Relaxed structures: Hg2Zn3S4Se

In Hg2Zn3S4Se, every Zn atom was replaced by Be, Mg or Cd. Each began in the structure of Hg2Zn3S4Se, and the atoms and the lattice relaxed within its symmetry.

Hg2Zn3S4Se (R3m), relaxed in r2SCAN (our DFT code):
{"group": "R3m", "cell": {"a": 3.96, "c": 49.894}, "sites": [["Hg", "3a", 0, 0, 0.2657], ["Hg", "3a", 0, 0, 0.5271], ["S", "3a", 0, 0, 0.0823], ["S", "3a", 0, 0, 0.2158], ["S", "3a", 0, 0, 0.4765], ["S", "3a", 0, 0, 0.6877], ["Se", "3a", 0, 0, 0.958], ["Zn", "3a", 0, 0, 0.0068], ["Zn", "3a", 0, 0, 0.129], ["Zn", "3a", 0, 0, 0.7344]]}

Hg2Zn3S4Se (R3m), relaxed in r2SCAN+D4 (our DFT code):
{"group": "R3m", "cell": {"a": 3.942, "c": 49.761}, "sites": [["Hg", "3a", 0, 0, 0.473], ["Hg", "3a", 0, 0, 0.7343], ["S", "3a", 0, 0, 0.3123], ["S", "3a", 0, 0, 0.5236], ["S", "3a", 0, 0, 0.7842], ["S", "3a", 0, 0, 0.9177], ["Se", "3a", 0, 0, 0.0419], ["Zn", "3a", 0, 0, 0.2656], ["Zn", "3a", 0, 0, 0.871], ["Zn", "3a", 0, 0, 0.9931]]}

Hg2Zn3S4Se (R3m), relaxed in LDA (CP2K):
{"group": "R3m", "cell": {"a": 3.896, "c": 49.169}, "sites": [["Hg", "3a", 0, 0, 0.2656], ["Hg", "3a", 0, 0, 0.527], ["S", "3a", 0, 0, 0.0823], ["S", "3a", 0, 0, 0.2157], ["S", "3a", 0, 0, 0.4764], ["S", "3a", 0, 0, 0.6877], ["Se", "3a", 0, 0, 0.958], ["Zn", "3a", 0, 0, 0.0069], ["Zn", "3a", 0, 0, 0.1291], ["Zn", "3a", 0, 0, 0.7346]]}

Hg2Be3S4Se (R3m), unstable to distortion according to a learned potential, relaxed in r2SCAN (our DFT code):
{"group": "R3m", "cell": {"a": 3.695, "c": 48.357}, "sites": [["Be", "3a", 0, 0, 0.2661], ["Be", "3a", 0, 0, 0.8756], ["Be", "3a", 0, 0, 0.9894], ["Hg", "3a", 0, 0, 0.4779], ["Hg", "3a", 0, 0, 0.7328], ["S", "3a", 0, 0, 0.3092], ["S", "3a", 0, 0, 0.529], ["S", "3a", 0, 0, 0.7831], ["S", "3a", 0, 0, 0.9186], ["Se", "3a", 0, 0, 0.0348]]}

Hg2Be3S4Se (R3m), unstable to distortion according to a learned potential, relaxed in r2SCAN+D4 (our DFT code):
{"group": "R3m", "cell": {"a": 3.676, "c": 48.265}, "sites": [["Be", "3a", 0, 0, 0.2661], ["Be", "3a", 0, 0, 0.8757], ["Be", "3a", 0, 0, 0.9893], ["Hg", "3a", 0, 0, 0.478], ["Hg", "3a", 0, 0, 0.7329], ["S", "3a", 0, 0, 0.3092], ["S", "3a", 0, 0, 0.5291], ["S", "3a", 0, 0, 0.7831], ["S", "3a", 0, 0, 0.9186], ["Se", "3a", 0, 0, 0.0347]]}

Hg2Mg3S4Se (R3m), relaxed in r2SCAN (our DFT code):
{"group": "R3m", "cell": {"a": 4.123, "c": 50.31}, "sites": [["Hg", "3a", 0, 0, 0.2653], ["Hg", "3a", 0, 0, 0.5299], ["Mg", "3a", 0, 0, 0.0054], ["Mg", "3a", 0, 0, 0.1317], ["Mg", "3a", 0, 0, 0.7347], ["S", "3a", 0, 0, 0.0827], ["S", "3a", 0, 0, 0.2148], ["S", "3a", 0, 0, 0.4787], ["S", "3a", 0, 0, 0.686], ["Se", "3a", 0, 0, 0.954]]}

Hg2Mg3S4Se (R3m), relaxed in r2SCAN+D4 (our DFT code):
{"group": "R3m", "cell": {"a": 4.108, "c": 50.139}, "sites": [["Hg", "3a", 0, 0, 0.2653], ["Hg", "3a", 0, 0, 0.5299], ["Mg", "3a", 0, 0, 0.0054], ["Mg", "3a", 0, 0, 0.1317], ["Mg", "3a", 0, 0, 0.7347], ["S", "3a", 0, 0, 0.0827], ["S", "3a", 0, 0, 0.2148], ["S", "3a", 0, 0, 0.4787], ["S", "3a", 0, 0, 0.686], ["Se", "3a", 0, 0, 0.9541]]}

Hg2Cd3S4Se (R3m), relaxed in r2SCAN (our DFT code):
{"group": "R3m", "cell": {"a": 4.208, "c": 51.481}, "sites": [["Cd", "3a", 0, 0, 0.2654], ["Cd", "3a", 0, 0, 0.8668], ["Cd", "3a", 0, 0, 0.9972], ["Hg", "3a", 0, 0, 0.4681], ["Hg", "3a", 0, 0, 0.7355], ["S", "3a", 0, 0, 0.315], ["S", "3a", 0, 0, 0.5182], ["S", "3a", 0, 0, 0.7851], ["S", "3a", 0, 0, 0.9165], ["Se", "3a", 0, 0, 0.0488]]}

Hg2Cd3S4Se (R3m), relaxed in r2SCAN+D4 (our DFT code):
{"group": "R3m", "cell": {"a": 4.192, "c": 51.288}, "sites": [["Cd", "3a", 0, 0, 0.2654], ["Cd", "3a", 0, 0, 0.8668], ["Cd", "3a", 0, 0, 0.9971], ["Hg", "3a", 0, 0, 0.4681], ["Hg", "3a", 0, 0, 0.7356], ["S", "3a", 0, 0, 0.315], ["S", "3a", 0, 0, 0.5182], ["S", "3a", 0, 0, 0.7851], ["S", "3a", 0, 0, 0.9165], ["Se", "3a", 0, 0, 0.0488]]}

Hg2Cd3S4Se (R3m), relaxed in LDA (CP2K):
{"group": "R3m", "cell": {"a": 4.146, "c": 50.804}, "sites": [["Cd", "3a", 0, 0, 0.0025], ["Cd", "3a", 0, 0, 0.1332], ["Cd", "3a", 0, 0, 0.7345], ["Hg", "3a", 0, 0, 0.2644], ["Hg", "3a", 0, 0, 0.5321], ["S", "3a", 0, 0, 0.0836], ["S", "3a", 0, 0, 0.215], ["S", "3a", 0, 0, 0.4822], ["S", "3a", 0, 0, 0.6849], ["Se", "3a", 0, 0, 0.951]]}

Hg2Cd3S4Se (R3m), held on the lattice of Hg2Zn3S4Se, relaxed in r2SCAN (our DFT code):
{"group": "R3m", "cell": {"a": 3.96, "c": 49.895}, "sites": [["Cd", "3a", 0, 0, 0.0026], ["Cd", "3a", 0, 0, 0.1326], ["Cd", "3a", 0, 0, 0.7342], ["Hg", "3a", 0, 0, 0.2635], ["Hg", "3a", 0, 0, 0.531], ["S", "3a", 0, 0, 0.084], ["S", "3a", 0, 0, 0.2153], ["S", "3a", 0, 0, 0.4822], ["S", "3a", 0, 0, 0.6857], ["Se", "3a", 0, 0, 0.9523]]}

Hg2Cd3S4Se (R3m), held on the lattice of Hg2Zn3S4Se, relaxed in PBEsol (our DFT code):
{"group": "R3m", "cell": {"a": 3.934, "c": 49.498}, "sites": [["Cd", "3a", 0, 0, 0.2657], ["Cd", "3a", 0, 0, 0.8675], ["Cd", "3a", 0, 0, 0.9973], ["Hg", "3a", 0, 0, 0.469], ["Hg", "3a", 0, 0, 0.7365], ["S", "3a", 0, 0, 0.3143], ["S", "3a", 0, 0, 0.5179], ["S", "3a", 0, 0, 0.7848], ["S", "3a", 0, 0, 0.916], ["Se", "3a", 0, 0, 0.0476]]}

Hg2Cd3S4Se (R3m), held on the lattice of Hg2Zn3S4Se, relaxed in r2SCAN+D4 (our DFT code):
{"group": "R3m", "cell": {"a": 3.942, "c": 49.761}, "sites": [["Cd", "3a", 0, 0, 0.0026], ["Cd", "3a", 0, 0, 0.1325], ["Cd", "3a", 0, 0, 0.7342], ["Hg", "3a", 0, 0, 0.2634], ["Hg", "3a", 0, 0, 0.5309], ["S", "3a", 0, 0, 0.0841], ["S", "3a", 0, 0, 0.2153], ["S", "3a", 0, 0, 0.4822], ["S", "3a", 0, 0, 0.6858], ["Se", "3a", 0, 0, 0.9524]]}
